LiCo3C (Pm-3m)

This crystal was built from ScCo3C (Pm-3m) by replacing Sc by Li.

Method
Quantum ESPRESSO relaxed the cell in PBE, with GBRV 1.5 ultrasoft PBE pseudopotentials, cutoffs of 45 Ry for the orbitals and 360 Ry for the density, and Gaussian smearing of 0.1 eV. A copy was also relaxed with the machine-learned potential PET-OMat-S and LAK (VASP).

Computing times, on virtual CPUs of a shared server
Method | k-points | One run
PBE (Quantum ESPRESSO) | 10×10×10 | 1.7 min on 2 CPUs
LAK (VASP) | 10×10×10 | not given
PET-OMat-S | n/a | under 1 s on 1 CPU
One run is the wall time to compute the 5-atom cell from scratch, at fixed geometry with those k-points, plus any analysis of its bands, orbitals and charges, which differs between methods.

The density of states is a broadened average over interpolated bands, and can be 20% or more from the value at the Fermi level itself. The formation energy's elemental references include diamond-cubic C. Bulk LiCo3C was computed with parallel spins. At its relaxed geometry under PBE, one antiparallel start ends about 35 meV per magnetic atom higher, and no other order was tried.

Structure
The crystal is cubic (Pm-3m). Its primitive cell in extended XYZ format, in Å:
5
Lattice="3.7161 0 0 0 3.7161 0 0 0 3.7161" pbc="T T T"
C 1.858 1.858 1.858
Li 0 0 0
Co 0 1.858 1.858
Co 1.858 0 1.858
Co 1.858 1.858 0

Properties
Property | Method and value
Formation energy (eV/atom) | PBE gives 0.056, PET-OMat-S gives 0.036
Spin moment per atom (μB) | PBE gives 0.41, LAK gives 1.03
Volume per atom (Å³) | PBE gives 10.26, PET-OMat-S gives 10.27
Bulk modulus (GPa) | PET-OMat-S gives 168
Density of states at E_F (states/eV per atom) | PBE gives 1.00, LAK gives 0.33
Shear modulus (GPa) | PET-OMat-S gives 83
Debye temperature from elasticity (K) | PET-OMat-S gives 554
Highest phonon at Γ (cm⁻¹) | PET-OMat-S gives 645

It has no band gap in PBE, and the states at the Fermi level are mainly Co d.

Stability
At 0 K, PBE in the program VASP finds no imaginary vibration at the zone centre. In PBE it is unstable against its elements.